Relaxed structures: Y2PdCuAl4

In Y2PdCuAl4, every Y atom was replaced by Ca, Sc or La. Each began in the structure of Y2PdCuAl4, and the atoms and the lattice relaxed within its symmetry.

Y2PdCuAl4 (Amm2), relaxed in N12 (VASP):
{"group": "Amm2", "cell": {"a": 6.748, "b": 4.267, "c": 10.109}, "sites": [["Al", "4c", 0.1981, 0, 0.7114], ["Al", "4c", 0.3059, 0, 0.4358], ["Cu", "2b", 0.5, 0, 0.8645], ["Pd", "2a", 0, 0, 0.2824], ["Y", "2a", 0, 0, 0.9988], ["Y", "2b", 0.5, 0, 0.1482]]}

Y2PdCuAl4 (Amm2), relaxed in r2SCAN+SOC (our DFT code):
{"group": "Amm2", "cell": {"a": 6.828, "b": 4.238, "c": 10.239}, "sites": [["Al", "4c", 0.199, 0, 0.7195], ["Al", "4c", 0.3066, 0, 0.4283], ["Cu", "2b", 0.5, 0, 0.8623], ["Pd", "2a", 0, 0, 0.2839], ["Y", "2a", 0, 0, 0.0036], ["Y", "2b", 0.5, 0, 0.1428]]}

Ca2PdCuAl4 (Amm2), relaxed in N12 (VASP):
{"group": "Amm2", "cell": {"a": 7.024, "b": 4.2, "c": 10.056}, "sites": [["Al", "4c", 0.1966, 0, 0.7218], ["Al", "4c", 0.3091, 0, 0.4257], ["Ca", "2a", 0, 0, 0.0099], ["Ca", "2b", 0.5, 0, 0.1369], ["Cu", "2b", 0.5, 0, 0.8556], ["Pd", "2a", 0, 0, 0.2908]]}

Ca2PdCuAl4 (Amm2), relaxed in r2SCAN+SOC (our DFT code):
{"group": "Amm2", "cell": {"a": 7.186, "b": 4.151, "c": 10.498}, "sites": [["Al", "4c", 0.1964, 0, 0.7379], ["Al", "4c", 0.3117, 0, 0.4103], ["Ca", "2a", 0, 0, 0.018], ["Ca", "2b", 0.5, 0, 0.1285], ["Cu", "2b", 0.5, 0, 0.8514], ["Pd", "2a", 0, 0, 0.2939]]}

Ca2PdCuAl4 (Amm2), relaxed in HSE06 (our DFT code):
{"group": "Amm2", "cell": {"a": 7.211, "b": 4.205, "c": 10.36}, "sites": [["Al", "4c", 0.1943, 0, 0.735], ["Al", "4c", 0.3103, 0, 0.413], ["Ca", "2a", 0, 0, 0.0168], ["Ca", "2b", 0.5, 0, 0.1301], ["Cu", "2b", 0.5, 0, 0.8513], ["Pd", "2a", 0, 0, 0.2941]]}

Sc2PdCuAl4 (Amm2), relaxed in r2SCAN+SOC (our DFT code):
{"group": "Amm2", "cell": {"a": 6.649, "b": 4.148, "c": 9.715}, "sites": [["Al", "4c", 0.2033, 0, 0.712], ["Al", "4c", 0.3037, 0, 0.4353], ["Cu", "2b", 0.5, 0, 0.8662], ["Pd", "2a", 0, 0, 0.281], ["Sc", "2a", 0, 0, 0.0004], ["Sc", "2b", 0.5, 0, 0.1459]]}

La2PdCuAl4 (Amm2), relaxed in PBEsol (our DFT code):
{"group": "Amm2", "cell": {"a": 6.976, "b": 4.172, "c": 11.204}, "sites": [["Al", "4c", 0.1968, 0, 0.7405], ["Al", "4c", 0.31, 0, 0.4076], ["Cu", "2b", 0.5, 0, 0.8545], ["La", "2a", 0, 0, 0.0187], ["La", "2b", 0.5, 0, 0.1277], ["Pd", "2a", 0, 0, 0.2912]]}

La2PdCuAl4 (Amm2), relaxed in N12 (VASP):
{"group": "Amm2", "cell": {"a": 7.015, "b": 4.148, "c": 11.255}, "sites": [["Al", "4c", 0.1954, 0, 0.7403], ["Al", "4c", 0.3112, 0, 0.4075], ["Cu", "2b", 0.5, 0, 0.8523], ["La", "2a", 0, 0, 0.0204], ["La", "2b", 0.5, 0, 0.1265], ["Pd", "2a", 0, 0, 0.2934]]}

La2PdCuAl4 (Amm2), relaxed in r2SCAN+SOC (our DFT code):
{"group": "Amm2", "cell": {"a": 7.034, "b": 4.184, "c": 11.434}, "sites": [["Al", "4c", 0.1953, 0, 0.7453], ["Al", "4c", 0.311, 0, 0.4029], ["Cu", "2b", 0.5, 0, 0.8538], ["La", "2a", 0, 0, 0.0196], ["La", "2b", 0.5, 0, 0.1271], ["Pd", "2a", 0, 0, 0.2914]]}

La2PdCuAl4 (Amm2), relaxed in HSE06 (our DFT code):
{"group": "Amm2", "cell": {"a": 7.022, "b": 4.199, "c": 11.416}, "sites": [["Al", "4c", 0.1952, 0, 0.7436], ["Al", "4c", 0.3092, 0, 0.4043], ["Cu", "2b", 0.5, 0, 0.8549], ["La", "2a", 0, 0, 0.0186], ["La", "2b", 0.5, 0, 0.128], ["Pd", "2a", 0, 0, 0.2908]]}

Sc2PdCuAl4 (Amm2), held on the lattice of Y2PdCuAl4, relaxed in r2SCAN (our DFT code):
{"group": "Amm2", "cell": {"a": 6.827, "b": 4.24, "c": 10.235}, "sites": [["Al", "4c", 0.2015, 0, 0.7158], ["Al", "4c", 0.3033, 0, 0.4314], ["Cu", "2b", 0.5, 0, 0.8649], ["Pd", "2a", 0, 0, 0.2818], ["Sc", "2a", 0, 0, 0.0036], ["Sc", "2b", 0.5, 0, 0.1433]]}

Sc2PdCuAl4 (Amm2), held on the lattice of Y2PdCuAl4, relaxed in PBEsol (our DFT code):
{"group": "Amm2", "cell": {"a": 6.766, "b": 4.237, "c": 10.109}, "sites": [["Al", "4c", 0.2027, 0, 0.7136], ["Al", "4c", 0.302, 0, 0.4336], ["Cu", "2b", 0.5, 0, 0.8662], ["Pd", "2a", 0, 0, 0.2808], ["Sc", "2a", 0, 0, 0.0024], ["Sc", "2b", 0.5, 0, 0.1444]]}

Sc2PdCuAl4 (Amm2), held on the lattice of Y2PdCuAl4, relaxed in N12 (VASP):
{"group": "Amm2", "cell": {"a": 6.748, "b": 4.267, "c": 10.11}, "sites": [["Al", "4c", 0.2012, 0, 0.71], ["Al", "4c", 0.3022, 0, 0.4368], ["Cu", "2b", 0.5, 0, 0.8664], ["Pd", "2a", 0, 0, 0.2811], ["Sc", "2a", 0, 0, 0.0005], ["Sc", "2b", 0.5, 0, 0.1466]]}

Sc2PdCuAl4 (Amm2), held on the lattice of Y2PdCuAl4, relaxed in r2SCAN+SOC (our DFT code):
{"group": "Amm2", "cell": {"a": 6.828, "b": 4.238, "c": 10.238}, "sites": [["Al", "4c", 0.2015, 0, 0.716], ["Al", "4c", 0.3033, 0, 0.4313], ["Cu", "2b", 0.5, 0, 0.8649], ["Pd", "2a", 0, 0, 0.2818], ["Sc", "2a", 0, 0, 0.0037], ["Sc", "2b", 0.5, 0, 0.1433]]}

Sc2PdCuAl4 (Amm2), held on the lattice of Y2PdCuAl4, relaxed in HSE06 (our DFT code):
{"group": "Amm2", "cell": {"a": 6.804, "b": 4.273, "c": 10.197}, "sites": [["Al", "4c", 0.2015, 0, 0.7137], ["Al", "4c", 0.3011, 0, 0.4332], ["Cu", "2b", 0.5, 0, 0.8664], ["Pd", "2a", 0, 0, 0.2808], ["Sc", "2a", 0, 0, 0.0029], ["Sc", "2b", 0.5, 0, 0.1443]]}
